Ge7C (Pmn21)

This crystal was derived from Ge7Si (Pmn21; itself made from Ge by substitution) by replacing Si by C.

The geometry is from r2SCAN (500 eV cutoff) under symmetry constraints. Values from PBEsol and the machine-learned potential PET-OMAD-S follow a separate relaxation.

Computing times, on virtual CPUs of a shared Intel Xeon (Granite Rapids) server
Method | k-points | One run
r2SCAN | 6×2×4 | 3.5 min on 2 CPUs
PBEsol | 6×2×4 | 3.1 min on 1 CPU
r2SCAN+SOC | 6×2×4 | 8.7 min on 4 CPUs
PET-OMAD-S | n/a | under 1 s on 1 CPU
One run is the wall time to compute the 16-atom cell from scratch, at fixed geometry with those k-points, plus any analysis of its bands, orbitals and charges, which differs between methods.

The formation energy's elemental references include diamond-cubic C. The hardness isn't simulated, but is estimated as 0.151 times the shear modulus, by Teter's empirical rule. In tests on known covalent crystals, that was typically within 20% of the measured hardness, and at times 50% off. It leaves out the hardening of real samples by alloying, dopants and other defects.

The crystal is orthorhombic (Pmn21). Its primitive cell in POSCAR format:
Ge7C
1.0
3.8207 0 0
0 -12.6027 0
0 0 -6.5996
C Ge
2 14
Direct
0 0.8497 0.158
0.5 0.1503 0.658
0.5 0.0936 0.3637
0.5 0.8979 0.3061
0 0.685 0.1607
0.5 0.6066 0.3287
0 0.3443 0.1722
0.5 0.4125 0.3387
0 0.1558 0.1719
0 0.1021 0.8061
0.5 0.8442 0.6719
0 0.9064 0.8637
0.5 0.6557 0.6722
0 0.5875 0.8387
0.5 0.315 0.6607
0 0.3934 0.8287

Method | Formation energy (eV/atom) | Volume per atom (Å³) | Bulk modulus (GPa) | Vickers hardness estimate (GPa)
r2SCAN | 0.338 | 19.86 | 82 | 8.8
PBEsol | 0.329 | 19.75 | 79 | 7.6
PET-OMAD-S | 0.298 | 19.72 | 78 | 6.5

It has no band gap in r2SCAN. The tight-binding model GFN1-xTB disagrees on the volume per atom, giving 21.32 Å³.

At 0 K, PBEsol finds no imaginary vibration at the zone centre. In r2SCAN it is unstable against its elements.